Relaxed structures: IrF3

In IrF3, a fraction x of the Ir atoms was replaced by Al. Every composition used one cell of 8 atoms with 2 of these sites, and the atoms and the lattice relaxed.

IrF3 (R-3c), relaxed in r2SCAN (VASP):
{"group": "R-3c", "cell": {"a": 4.944, "c": 13.783}, "sites": [["F", "18e", 0, 0.3282, 0.25], ["Ir", "6b", 0, 0, 0]]}

IrF3 (R-3c), relaxed in LDA (GPAW):
{"group": "R-3c", "cell": {"a": 4.786, "c": 13.458}, "sites": [["F", "18e", 0, 0.3216, 0.25], ["Ir", "6b", 0, 0, 0]]}

IrF3 (R-3c), relaxed in mBEEF (VASP):
{"group": "R-3c", "cell": {"a": 4.986, "c": 13.797}, "sites": [["F", "18e", 0, 0.3374, 0.75], ["Ir", "6b", 0, 0, 0]]}

IrF3 (R-3c), relaxed in vdW-DF-C09 (SIESTA):
{"group": "R-3c", "cell": {"a": 4.879, "c": 13.678}, "sites": [["F", "18e", 0, 0.3193, 0.75], ["Ir", "6b", 0, 0, 0]]}

AlIrF6 (R-3), relaxed in PBEsol (VASP):
{"group": "R-3", "cell": {"a": 4.902, "c": 13.148}, "sites": [["Al", "3b", 0, 0, 0.5], ["F", "18f", 0.0198, 0.7066, 0.5789], ["Ir", "3a", 0, 0, 0]]}

AlIrF6 (R-3), relaxed in LDA (GPAW):
{"group": "R-3", "cell": {"a": 4.726, "c": 12.97}, "sites": [["Al", "3b", 0, 0, 0.5], ["F", "18f", 0.0038, 0.3142, 0.5793], ["Ir", "3a", 0, 0, 0]]}

AlIrF6 (R-3), relaxed in vdW-DF-C09 (SIESTA):
{"group": "R-3", "cell": {"a": 4.762, "c": 13.241}, "sites": [["Al", "3b", 0, 0, 0.5], ["F", "18f", 0.005, 0.3187, 0.4208], ["Ir", "3a", 0, 0, 0]]}

AlF3 (R-3c), relaxed in r2SCAN (VASP):
{"group": "R-3c", "cell": {"a": 4.874, "c": 12.478}, "sites": [["Al", "6b", 0, 0, 0], ["F", "18e", 0, 0.4126, 0.75]]}

AlF3 (R-3c), relaxed in LDA (GPAW):
{"group": "R-3c", "cell": {"a": 4.723, "c": 12.45}, "sites": [["Al", "6b", 0, 0, 0], ["F", "18e", 0, 0.3867, 0.25]]}

AlF3 (R-3c), relaxed in mBEEF (VASP):
{"group": "R-3c", "cell": {"a": 4.975, "c": 12.465}, "sites": [["Al", "6b", 0, 0, 0], ["F", "18e", 0, 0.4358, 0.25]]}

AlF3 (R-3c), relaxed in vdW-DF-C09 (SIESTA):
{"group": "R-3c", "cell": {"a": 4.71, "c": 12.703}, "sites": [["Al", "6b", 0, 0, 0], ["F", "18e", 0, 0.3722, 0.75]]}
